Computed properties of HfPtSe2Te2 (Cm)

The starting structure is that of PtSe2 (P-3m1), with 1/2 of the Se replaced by Te and 1/2 of the Pt replaced by Hf in one ordered arrangement.

How was it computed?
The geometry is from r2SCAN+D3(BJ) (our DFT code, 500 eV cutoff) under symmetry constraints. Single-point runs followed with LDA (VASP). Values from rVV10 (our DFT code) follow a separate relaxation.

Computing times, on virtual CPUs of a shared AMD EPYC server
Method | k-points | One run
r2SCAN+D3(BJ) (our DFT code) | 10×7×10 | 3.1 min on 2 CPUs
r2SCAN+D3(BJ) (VASP) | 10×7×10 | not given
rVV10 (our DFT code) | 10×7×10 | 80 s on 2 CPUs
LDA (VASP) | 10×7×10 | not given
r2SCAN+D3(BJ)-ATM (our DFT code) | 10×7×10 | 2.6 min on 2 CPUs
HSE06+D3(BJ) (our DFT code) | 10×7×10 | 4.8 min on 16 CPUs
One run is the wall time to compute the 6-atom cell from scratch, at fixed geometry with those k-points, plus any analysis of its bands, orbitals and charges, which differs between methods.

The density of states is a broadened average over interpolated bands, and can be 20% or more from the value at the Fermi level itself.

Where are the atoms?
The crystal is monoclinic (Cm). Its primitive cell in extended XYZ format, in Å:
6
Lattice="0 3.8295 0 -3.1616 0 5.6187 3.959 -1.9147 5.8235" pbc="T T T"
Se 0.983 1.915 1.761
Se 1.424 1.915 6.929
Te 0.065 0 9.704
Te -0.821 0 4.31
Hf -0.111 0 0.385
Pt 2.433 0 8.429

What does the calculation predict?
Property | Method and value
Formation energy (eV/atom) | r2SCAN+D3(BJ) gives −0.803, rVV10 gives −0.649
Volume per atom (Å³) | r2SCAN+D3(BJ) gives 25.95, rVV10 gives 26.56
Density of states at E_F (states/eV per atom) | r2SCAN+D3(BJ) gives 0.15, rVV10 gives 0.25, LDA gives 0.24

It has no band gap in r2SCAN+D3(BJ). BEEF-vdW in the program VASP has no result, as its relaxation didn't settle in 14 steps.